Relaxed structures: Zn2SeTe

Biaxial strain was applied to Zn2SeTe in the (001) plane. Positive strain is tensile. Indices refer to the conventional cell of the ordered crystal (Pm). On the cubic axes of the simpler crystal in which Se and Te aren't told apart, (001) is of the type {111}. The atoms and the rest of the lattice relaxed, so that the only stress is the imposed one.

Zn2SeTe (Pm), -0.75% biaxial strain in the (001) plane, relaxed in r2SCAN (VASP):
{"group": "Pm", "cell": {"a": 7.15, "b": 4.142, "c": 10.234, "beta": 90.22}, "sites": [["Se", "1a", 0.6664, 0, 0.5827], ["Se", "1b", 0.5066, 0.5, 0.2566], ["Se", "1b", 0.8251, 0.5, 0.9101], ["Te", "1a", 0.3395, 0, 0.9244], ["Te", "1a", 0.995, 0, 0.2448], ["Te", "1b", 0.1689, 0.5, 0.5855], ["Zn", "1a", 0.3492, 0, 0.1801], ["Zn", "1a", 0.6766, 0, 0.8236], ["Zn", "1a", 0.9858, 0, 0.4998], ["Zn", "1b", 0.1524, 0.5, 0.8418], ["Zn", "1b", 0.5162, 0.5, 0.4984], ["Zn", "1b", 0.8182, 0.5, 0.1522]]}

Zn2SeTe (Pm), -0.75% biaxial strain in the (001) plane, relaxed in PBEsol (GPAW):
{"group": "Pm", "cell": {"a": 7.098, "b": 4.108, "c": 10.153, "beta": 90.19}, "sites": [["Se", "1a", 0.6652, 0, 0.5827], ["Se", "1b", 0.507, 0.5, 0.2567], ["Se", "1b", 0.826, 0.5, 0.9096], ["Te", "1a", 0.3404, 0, 0.9249], ["Te", "1a", 0.9951, 0, 0.2444], ["Te", "1b", 0.1681, 0.5, 0.5854], ["Zn", "1a", 0.3494, 0, 0.1808], ["Zn", "1a", 0.6768, 0, 0.8239], ["Zn", "1a", 0.9848, 0, 0.4996], ["Zn", "1b", 0.1544, 0.5, 0.8416], ["Zn", "1b", 0.5147, 0.5, 0.4989], ["Zn", "1b", 0.818, 0.5, 0.1515]]}

Zn2SeTe (Pm), -1.5% biaxial strain in the (001) plane, relaxed in r2SCAN (VASP):
{"group": "Pm", "cell": {"a": 7.096, "b": 4.111, "c": 10.277, "beta": 90.23}, "sites": [["Se", "1a", 0.6656, 0, 0.5832], ["Se", "1b", 0.5068, 0.5, 0.2575], ["Se", "1b", 0.8259, 0.5, 0.9101], ["Te", "1a", 0.3409, 0, 0.9256], ["Te", "1a", 0.9945, 0, 0.245], ["Te", "1b", 0.1681, 0.5, 0.5864], ["Zn", "1a", 0.3493, 0, 0.1802], ["Zn", "1a", 0.6773, 0, 0.8228], ["Zn", "1a", 0.9847, 0, 0.4988], ["Zn", "1b", 0.1541, 0.5, 0.8416], ["Zn", "1b", 0.5152, 0.5, 0.4983], ["Zn", "1b", 0.8175, 0.5, 0.1504]]}

Zn2SeTe (Pm), -1.5% biaxial strain in the (001) plane, relaxed in PBEsol (GPAW):
{"group": "Pm", "cell": {"a": 7.045, "b": 4.077, "c": 10.202, "beta": 90.2}, "sites": [["Se", "1a", 0.6651, 0, 0.5833], ["Se", "1b", 0.5073, 0.5, 0.2576], ["Se", "1b", 0.8258, 0.5, 0.9101], ["Te", "1a", 0.3406, 0, 0.9259], ["Te", "1a", 0.995, 0, 0.2451], ["Te", "1b", 0.1682, 0.5, 0.5863], ["Zn", "1a", 0.3497, 0, 0.1804], ["Zn", "1a", 0.6766, 0, 0.823], ["Zn", "1a", 0.9847, 0, 0.4986], ["Zn", "1b", 0.1545, 0.5, 0.8409], ["Zn", "1b", 0.5147, 0.5, 0.4983], ["Zn", "1b", 0.8179, 0.5, 0.1504]]}

Zn2SeTe (Pm), -2.25% biaxial strain in the (001) plane, relaxed in r2SCAN (VASP):
{"group": "Pm", "cell": {"a": 7.042, "b": 4.079, "c": 10.327, "beta": 90.24}, "sites": [["Se", "1a", 0.6646, 0, 0.5842], ["Se", "1b", 0.5074, 0.5, 0.2582], ["Se", "1b", 0.8266, 0.5, 0.9103], ["Te", "1a", 0.3413, 0, 0.9269], ["Te", "1a", 0.9941, 0, 0.2458], ["Te", "1b", 0.1679, 0.5, 0.5868], ["Zn", "1a", 0.3495, 0, 0.1803], ["Zn", "1a", 0.6772, 0, 0.8226], ["Zn", "1a", 0.9836, 0, 0.4982], ["Zn", "1b", 0.1555, 0.5, 0.8403], ["Zn", "1b", 0.5149, 0.5, 0.4976], ["Zn", "1b", 0.8174, 0.5, 0.149]]}

Zn2SeTe (Pm), -2.25% biaxial strain in the (001) plane, relaxed in PBEsol (GPAW):
{"group": "Pm", "cell": {"a": 6.991, "b": 4.046, "c": 10.253, "beta": 90.2}, "sites": [["Se", "1a", 0.6648, 0, 0.5841], ["Se", "1b", 0.5078, 0.5, 0.2582], ["Se", "1b", 0.8257, 0.5, 0.9104], ["Te", "1a", 0.3407, 0, 0.9271], ["Te", "1a", 0.9946, 0, 0.2459], ["Te", "1b", 0.1684, 0.5, 0.587], ["Zn", "1a", 0.3497, 0, 0.1802], ["Zn", "1a", 0.6762, 0, 0.8224], ["Zn", "1a", 0.9845, 0, 0.4979], ["Zn", "1b", 0.1549, 0.5, 0.8401], ["Zn", "1b", 0.5149, 0.5, 0.4975], ["Zn", "1b", 0.8179, 0.5, 0.1491]]}

Zn2SeTe (Pm), -2.25% biaxial strain in the (001) plane, other dimensions held, relaxed in r2SCAN (VASP):
{"group": "Pm", "cell": {"a": 7.042, "b": 4.079, "c": 10.191, "beta": 90.21}, "sites": [["Se", "1a", 0.6646, 0, 0.5836], ["Se", "1b", 0.5068, 0.5, 0.2578], ["Se", "1b", 0.8268, 0.5, 0.9094], ["Te", "1a", 0.3417, 0, 0.9264], ["Te", "1a", 0.9937, 0, 0.2448], ["Te", "1b", 0.168, 0.5, 0.5861], ["Zn", "1a", 0.3491, 0, 0.1812], ["Zn", "1a", 0.6778, 0, 0.8232], ["Zn", "1a", 0.9837, 0, 0.4987], ["Zn", "1b", 0.1559, 0.5, 0.8412], ["Zn", "1b", 0.5152, 0.5, 0.4984], ["Zn", "1b", 0.8166, 0.5, 0.1493]]}

Zn2SeTe (Pm), -2.25% biaxial strain in the (001) plane, other dimensions held, relaxed in PBEsol (GPAW):
{"group": "Pm", "cell": {"a": 6.991, "b": 4.046, "c": 10.101, "beta": 90.2}, "sites": [["Se", "1a", 0.6649, 0, 0.5832], ["Se", "1b", 0.5075, 0.5, 0.2578], ["Se", "1b", 0.8254, 0.5, 0.9095], ["Te", "1a", 0.341, 0, 0.9263], ["Te", "1a", 0.9948, 0, 0.2446], ["Te", "1b", 0.1684, 0.5, 0.5863], ["Zn", "1a", 0.3499, 0, 0.1812], ["Zn", "1a", 0.6765, 0, 0.8228], ["Zn", "1a", 0.9847, 0, 0.4985], ["Zn", "1b", 0.1546, 0.5, 0.8413], ["Zn", "1b", 0.5149, 0.5, 0.4986], ["Zn", "1b", 0.8174, 0.5, 0.1498]]}
